Relaxed structures: GaAl2N3

Biaxial strain was applied to GaAl2N3 in the (11-20) plane. Positive strain is tensile. Indices refer to the conventional cell of the ordered crystal (P3m1). On the cubic axes of the simpler crystal in which Al and Ga aren't told apart, (11-20) is of the type {110}. The atoms and the rest of the lattice relaxed, so that the only stress is the imposed one.

GaAl2N3 (P3m1), -1% biaxial strain in the (11-20) plane, relaxed in PBEsol (VASP):
{"group": "Cm", "cell": {"a": 5.357, "b": 3.141, "c": 7.574, "beta": 90.0}, "sites": [["Al", "2a", 0.0008, 0, 0.003], ["Al", "2a", 0.1671, 0.5, 0.3317], ["Ga", "2a", 0.3345, 0, 0.6667], ["N", "2a", 0.166, 0.5, 0.0828], ["N", "2a", 0.3322, 0, 0.4103], ["N", "2a", 0.4994, 0.5, 0.7555]]}

GaAl2N3 (P3m1), +1% biaxial strain in the (11-20) plane, relaxed in PBEsol (VASP):
{"group": "Cm", "cell": {"a": 5.465, "b": 3.108, "c": 7.727, "beta": 90.0}, "sites": [["Al", "2a", 0.0007, 0, 0.9978], ["Al", "2a", 0.3337, 0, 0.6689], ["Ga", "2a", 0.1677, 0.5, 0.3341], ["N", "2a", 0.1657, 0.5, 0.589], ["N", "2a", 0.3327, 0, 0.9164], ["N", "2a", 0.4995, 0.5, 0.2438]]}

GaAl2N3 (P3m1), +2% biaxial strain in the (11-20) plane, relaxed in PBEsol (VASP):
{"group": "Cm", "cell": {"a": 5.519, "b": 3.094, "c": 7.803, "beta": 90.0}, "sites": [["Al", "2a", 0.0013, 0, 0.9981], ["Al", "2a", 0.3341, 0, 0.6692], ["Ga", "2a", 0.1684, 0.5, 0.3344], ["N", "2a", 0.165, 0.5, 0.5887], ["N", "2a", 0.3323, 0, 0.9161], ["N", "2a", 0.499, 0.5, 0.2435]]}

GaAl2N3 (P3m1), +2% biaxial strain in the (11-20) plane, other dimensions held, relaxed in PBEsol (VASP):
{"group": "Cm", "cell": {"a": 5.519, "b": 3.124, "c": 7.803, "beta": 90.0}, "sites": [["Al", "2a", 0.0008, 0, 0.9979], ["Al", "2a", 0.3338, 0, 0.669], ["Ga", "2a", 0.1678, 0.5, 0.3341], ["N", "2a", 0.1656, 0.5, 0.5889], ["N", "2a", 0.3327, 0, 0.9163], ["N", "2a", 0.4993, 0.5, 0.2437]]}
